Computed properties of Mo3Ti2Se7Te3 (P3m1)

This crystal was built from Hf3Zr2Se7Te3 (P3m1; itself made from HfSe2 by substitution) by replacing Zr by Ti, then replacing Hf by Mo.

We optimised the atoms and lattice with plane-wave r2SCAN+rVV10 in VASP, keeping the symmetry. We then ran the hybrid HSE06 (VASP) and vdW-DF2 (VASP) on the result. For comparison we relaxed it with rev-vdW-DF2 (VASP).

Computing times, on virtual CPUs of a shared Intel Xeon server
Method | k-points | One run
r2SCAN+rVV10 (VASP) | 10×10×1 | 3.4 min on 12 CPUs
rev-vdW-DF2 (VASP) | 10×10×1 | 2 min on 12 CPUs
vdW-DF2 (VASP) | 10×10×1 | 4.7 min on 2 CPUs
HSE06 (VASP) | 10×10×1 | 36 min on 16 CPUs
One run is the wall time to compute the 15-atom cell from scratch, at fixed geometry with those k-points, plus any analysis of its bands, orbitals and charges, which differs between methods. HSE06 (VASP) takes its exact exchange from every second k-point along each axis.

A machine-learned potential finds that this structure, once disturbed, distorts and gains at least 83 meV per atom. HSE06 tends to make a metal's bands too wide and its moments too large, so a GGA is often nearer to measurement. vdW-DF2 is the second nonlocal van der Waals functional, made for molecules. The density of states is a broadened average over interpolated bands, and can be 20% or more from the value at the Fermi level itself.

The crystal is trigonal (P3m1). Its primitive cell in extended XYZ format, in Å:
15
Lattice="3.4782 0 0 -1.7391 3.0122 0 0 0 32.4174" pbc="T T T"
Se 1.739 1.004 4.757
Se 1.739 1.004 11.485
Se 0 2.008 14.681
Se 1.739 1.004 24.358
Se 0 2.008 21.324
Se 1.739 1.004 30.453
Se 0 2.008 27.461
Ti 0 0 19.834
Ti 0 0 25.908
Te 0 2.008 1.489
Te 0 2.008 8.214
Te 1.739 1.004 17.944
Mo 0 0 32.022
Mo 0 0 6.327
Mo 0 0 13.084

Property | Method and value
Formation energy (eV/atom) | r2SCAN+rVV10 gives −0.677, rev-vdW-DF2 gives −0.598
Volume per atom (Å³) | r2SCAN+rVV10 gives 22.64, rev-vdW-DF2 gives 22.17
Density of states within 0.4 eV of E_F (states/eV per atom) | r2SCAN+rVV10 gives 0.50, HSE06 gives 0.34, rev-vdW-DF2 gives 0.53, vdW-DF2 gives 0.57

It has no band gap in r2SCAN+rVV10, and the states at the Fermi level are mainly Mo d and Ti d. It has none in HSE06 either.